Crystal record: Sn2ZnS2Se (P3m1)

This crystal was modelled from Cd2ZnS2Se (P3m1; itself made from CdS by substitution) by replacing Cd by Sn.

Method
VASP relaxed the cell in PBE, with PBE PAW potentials (S, Zn, Se, Sn_d), a 450 eV cutoff, Gaussian smearing of 0.02 eV. That geometry also served for G0W0@PBE (ABINIT). A copy was also relaxed with the machine-learned potential PET-OMAD-S.

Computing times, on virtual CPUs of a shared server
Method | k-points | One run
PBE (VASP) | 7×7×3 | not given
HSE06 (VASP) | 4×4×2 | not given
G0W0@PBE (ABINIT) | 3×3×1 | 46 min on 8 CPUs
PET-OMAD-S | n/a | under 1 s on 1 CPU
One run is the wall time to compute the 6-atom cell from scratch, at fixed geometry with those k-points, plus any analysis of its bands, orbitals and charges, which differs between methods.

The cell's proportions changed by 52% as it relaxed. A machine-learned potential finds that this structure, once disturbed, distorts and gains at least 47 meV per atom. The G0W0@PBE k-mesh misses a band edge, which was reached by a step of 0.30 eV along the PBE bands. The formation energy's elemental references include the S8 molecule. In PBE, the valence edge lies off the points of symmetry and was only roughly located, which at times puts the hole mass 10% or more off.

Properties
Band gap (eV): PBE gives 1.29, G0W0@PBE gives 2.17
Formation energy (eV/atom): PBE gives −0.424, PET-OMAD-S gives −0.402
Volume per atom (Å³): PBE gives 31.70, PET-OMAD-S gives 28.44
Harmonic-mean electron mass (m_e): PBE gives 0.801
Harmonic-mean hole mass (m_e): PBE gives 0.89
Highest TO phonon at Γ (cm⁻¹): PBE gives 327, PET-OMAD-S gives 336

In PBE the gap is indirect; the valence edge is mainly S p and Se p; the conduction edge is mainly Sn p and Se p.

Stability
At 0 K, PBE finds a vibration that is very soft or unstable.

Structure
Trigonal, P3m1 (No. 156), with a = 3.879 Å, c = 14.596 Å
S 1a (0, 0, 0.7479), 1c (2/3, 1/3, 0.3637)
Zn 1b (1/3, 2/3, 0.3364)
Se 1b (1/3, 2/3, 0.1304)
Sn 1a (0, 0, 0.0216), 1c (2/3, 1/3, 0.6501)

Zn has 3 S at 2.27 and 1 Se at 3.01 Å.